Relaxed structures: HfTiI8

A uniaxial stress strained HfTiI8 along [010]. Positive strain is tensile. Indices refer to the conventional cell of the ordered crystal (P2). The atoms and the rest of the lattice relaxed, so that the only stress is the imposed one.

HfTiI8 (P2), -1% uniaxial strain along [010], relaxed in PBE+D3(BJ) (GPAW):
{"group": "P2", "cell": {"a": 6.913, "b": 8.158, "c": 7.081, "beta": 108.36}, "sites": [["Hf", "1b", 0, 0.6555, 0.5], ["I", "2e", 0.2355, 0.8739, 0.7623], ["I", "2e", 0.2485, 0.3822, 0.7348], ["I", "2e", 0.2613, 0.6113, 0.2642], ["I", "2e", 0.2679, 0.1351, 0.252], ["Ti", "1d", 0.5, 0.3396, 0.5]]}

HfTiI8 (P2), -0.5% uniaxial strain along [010], relaxed in PBE+D3(BJ) (GPAW):
{"group": "P2", "cell": {"a": 6.905, "b": 8.199, "c": 7.069, "beta": 108.25}, "sites": [["Hf", "1b", 0, 0.6554, 0.5], ["I", "2e", 0.2352, 0.873, 0.7621], ["I", "2e", 0.248, 0.3829, 0.735], ["I", "2e", 0.2617, 0.6106, 0.2639], ["I", "2e", 0.2682, 0.136, 0.252], ["Ti", "1d", 0.5, 0.3397, 0.5]]}

HfTiI8 (P2), +0.5% uniaxial strain along [010], relaxed in PBE+D3(BJ) (GPAW):
{"group": "P2", "cell": {"a": 6.891, "b": 8.281, "c": 7.046, "beta": 108.01}, "sites": [["Hf", "1b", 0, 0.6552, 0.5], ["I", "2e", 0.2345, 0.8713, 0.7618], ["I", "2e", 0.2469, 0.3842, 0.7352], ["I", "2e", 0.2625, 0.609, 0.2633], ["I", "2e", 0.2689, 0.1379, 0.252], ["Ti", "1d", 0.5, 0.34, 0.5]]}

HfTiI8 (P2), +1% uniaxial strain along [010], relaxed in PBE+D3(BJ) (GPAW):
{"group": "P2", "cell": {"a": 6.884, "b": 8.322, "c": 7.036, "beta": 107.9}, "sites": [["Hf", "1b", 0, 0.655, 0.5], ["I", "2e", 0.2341, 0.8704, 0.7616], ["I", "2e", 0.2464, 0.3849, 0.7353], ["I", "2e", 0.2629, 0.6083, 0.2631], ["I", "2e", 0.2692, 0.1389, 0.2519], ["Ti", "1d", 0.5, 0.3402, 0.5]]}

HfTiI8 (P2), +1% uniaxial strain along [010], other dimensions held, relaxed in PBE+D3(BJ) (GPAW):
{"group": "P2", "cell": {"a": 6.898, "b": 8.322, "c": 7.058, "beta": 108.12}, "sites": [["Hf", "1b", 0, 0.6549, 0.5], ["I", "2e", 0.2344, 0.8702, 0.7616], ["I", "2e", 0.2475, 0.3849, 0.7348], ["I", "2e", 0.2619, 0.6083, 0.2637], ["I", "2e", 0.269, 0.139, 0.252], ["Ti", "1d", 0.5, 0.3403, 0.5]]}
